Relaxed structures: Mn3SnN

In Mn3SnN, one N atom in 6 was replaced by C, O or P. All runs used one cell of 30 atoms, in which the atoms and the lattice relaxed.

Mn3SnN (R-3m), spin-polarized, relaxed in PBE:
{"group": "R-3m", "cell": {"a": 5.559, "c": 7.062}, "sites": [["Mn", "9e", 0, 0.5, 0], ["N", "3b", 0, 0, 0.5], ["Sn", "3a", 0, 0, 0]]}

Mn3SnN (R-3m), spin-polarized, relaxed in r2SCAN:
{"group": "R-3m", "cell": {"a": 5.697, "c": 7.274}, "sites": [["Mn", "9e", 0, 0.5, 0], ["N", "3b", 0, 0, 0.5], ["Sn", "3a", 0, 0, 0]]}

C substituting for N in Mn3SnN (R-3m), 1 in 6, spin-polarized, relaxed in PBE:
{"group": "P-3m1", "cell": {"a": 5.535, "c": 14.151}, "sites": [["C", "1a", 0, 0, 0], ["Mn", "6i", 0.0011, 0.5005, 0.2497], ["Mn", "6i", 0.1665, 0.333, 0.4165], ["Mn", "6i", 0.1674, 0.3348, 0.916], ["N", "1b", 0, 0, 0.5], ["N", "2d", "1/3", "2/3", 0.3332], ["N", "2d", "1/3", "2/3", 0.8329], ["Sn", "2c", 0, 0, 0.2491], ["Sn", "2d", "1/3", "2/3", 0.0815], ["Sn", "2d", "1/3", "2/3", 0.5835]]}

C substituting for N in Mn3SnN (R-3m), 1 in 6, spin-polarized, relaxed in r2SCAN:
{"group": "P-3m1", "cell": {"a": 5.687, "c": 14.568}, "sites": [["C", "1a", 0, 0, 0], ["Mn", "6i", 0.0006, 0.5003, 0.25], ["Mn", "6i", 0.1666, 0.3331, 0.4166], ["Mn", "6i", 0.1669, 0.3338, 0.916], ["N", "1b", 0, 0, 0.5], ["N", "2d", "1/3", "2/3", 0.3334], ["N", "2d", "1/3", "2/3", 0.8324], ["Sn", "2c", 0, 0, 0.2496], ["Sn", "2d", "1/3", "2/3", 0.0814], ["Sn", "2d", "1/3", "2/3", 0.5834]]}

O substituting for N in Mn3SnN (R-3m), 1 in 6, spin-polarized, relaxed in PBE:
{"group": "P-3m1", "cell": {"a": 5.582, "c": 14.208}, "sites": [["Mn", "6i", 0.0002, 0.5001, 0.252], ["Mn", "6i", 0.1665, 0.3331, 0.4172], ["Mn", "6i", 0.17, 0.3399, 0.9141], ["N", "1b", 0, 0, 0.5], ["N", "2d", "1/3", "2/3", 0.3343], ["N", "2d", "1/3", "2/3", 0.8302], ["O", "1a", 0, 0, 0], ["Sn", "2c", 0, 0, 0.2511], ["Sn", "2d", "1/3", "2/3", 0.0846], ["Sn", "2d", "1/3", "2/3", 0.5825]]}

O substituting for N in Mn3SnN (R-3m), 1 in 6, spin-polarized, relaxed in r2SCAN:
{"group": "P-3m1", "cell": {"a": 5.747, "c": 14.631}, "sites": [["Mn", "6i", 0.0004, 0.5002, 0.2527], ["Mn", "6i", 0.1666, 0.3332, 0.4174], ["Mn", "6i", 0.1696, 0.3392, 0.9122], ["N", "1b", 0, 0, 0.5], ["N", "2d", "1/3", "2/3", 0.3344], ["N", "2d", "1/3", "2/3", 0.8277], ["O", "1a", 0, 0, 0], ["Sn", "2c", 0, 0, 0.2519], ["Sn", "2d", "1/3", "2/3", 0.0835], ["Sn", "2d", "1/3", "2/3", 0.5819]]}

P substituting for N in Mn3SnN (R-3m), 1 in 6, spin-polarized, relaxed in PBE:
{"group": "P-3m1", "cell": {"a": 5.59, "c": 14.64}, "sites": [["Mn", "6i", 0.0031, 0.5016, 0.2594], ["Mn", "6i", 0.1663, 0.3326, 0.4197], ["Mn", "6i", 0.174, 0.348, 0.8987], ["N", "1b", 0, 0, 0.5], ["N", "2d", "1/3", "2/3", 0.339], ["N", "2d", "1/3", "2/3", 0.8165], ["P", "1a", 0, 0, 0], ["Sn", "2c", 0, 0, 0.2576], ["Sn", "2d", "1/3", "2/3", 0.0808], ["Sn", "2d", "1/3", "2/3", 0.5801]]}

P substituting for N in Mn3SnN (R-3m), 1 in 6, spin-polarized, relaxed in r2SCAN:
30
Lattice="-4.0662 0 4.0662 4.0662 -4.0662 0 8.6372 8.6372 8.6372" pbc="T T T"
N 1.939 -2.127 1.939
Mn 3.949 -2.057 2.01
Mn 2.01 -0.117 2.01
P 2.159 2.159 2.159
Mn 2.01 -2.057 3.949
Sn 0.108 0.108 4.174
Sn 4.212 0.146 4.212
Mn 2.308 2.308 4.435
Mn 6.423 2.357 4.402
Sn 4.372 4.372 4.372
Mn 6.423 0.336 6.423
Mn 2.308 0.369 6.374
Mn 0.369 2.308 6.374
N 2.379 2.379 6.446
Mn 4.402 2.357 6.423
N 6.435 2.368 6.435
Mn 8.494 2.39 6.456
Mn 6.456 4.427 6.456
N 6.478 6.478 6.478
Mn 6.456 2.39 8.494
Sn 4.431 4.431 8.498
Sn 8.525 4.458 8.525
Mn 6.5 6.5 8.529
Sn 8.584 8.584 8.584
Mn 6.5 4.462 10.567
Mn 4.462 6.5 10.567
N 6.522 6.522 10.588
Mn 8.553 6.533 10.599
Mn 6.533 8.553 10.599
Mn 6.533 6.533 12.62
